Tetragonal MgCdZn2O4 from first principles

This crystal was built from CdZnO2 (P-4m2; itself made from ZnO by substitution) by replacing 50% of the Cd by Mg in an ordered pattern.

How was it computed?
The geometry is from PBEsol (VASP, 520 eV cutoff) under symmetry constraints. Single-point runs followed with the hybrid HSE06 (VASP) and PBE+U (Quantum ESPRESSO; U = 6.5 eV on Zn 3d with atomic projectors). Values from the machine-learned potential SevenNet-0 follow a separate relaxation.

Computing times, on virtual CPUs of a shared server
Method | k-points | One run
PBEsol (VASP) | 6×6×6 | not given
PBE+U (Quantum ESPRESSO) | 6×6×6 | 2.4 min on 2 CPUs
r2SCAN (GPAW) | 6×6×6 | not given
HSE06 (VASP) | 3×3×3 | not given
SevenNet-0 | n/a | under 1 s on 1 CPU
One run is the wall time to compute the 8-atom cell from scratch, at fixed geometry with those k-points, plus any analysis of its bands, orbitals and charges, which differs between methods.

Where are the atoms?
data_MgCdZn2O4
_symmetry_space_group_name_H-M 'I-42m'
_symmetry_Int_Tables_number 121
_cell_length_a 4.711
_cell_length_b 4.711
_cell_length_c 9.242
_cell_angle_alpha 90
_cell_angle_beta 90
_cell_angle_gamma 90
loop_
_atom_site_label
_atom_site_fract_x
_atom_site_fract_y
_atom_site_fract_z
O1 0.2295 0.2295 0.1335
Zn1 0 0.5 0.25
Mg1 0 0 0
Cd1 0 0 0.5

Mg has 4 O at 1.96 Å; Zn has 4 O at 1.99 Å; Cd has 4 O at 2.18 Å.

What is known of its stability?
At 0 K, PBEsol finds no imaginary vibration at the zone centre.

What does the calculation predict?
Property | Method and value
Band gap (eV) | PBEsol gives 0.80, HSE06 gives 2.47, PBE+U gives 1.11
Formation energy (eV/atom) | PBEsol gives −1.659, SevenNet-0 gives −1.641
Volume per atom (Å³) | PBEsol gives 12.82, SevenNet-0 gives 13.44
Bulk modulus (GPa) | PBEsol gives 128, SevenNet-0 gives 117
Harmonic-mean electron mass (m_e) | PBEsol gives 0.163
Harmonic-mean hole mass (m_e) | PBEsol gives 0.51
Shear modulus (GPa) | PBEsol gives 33, SevenNet-0 gives 35

In PBEsol the gap is direct in this ordered cell; the valence edge is mainly O p.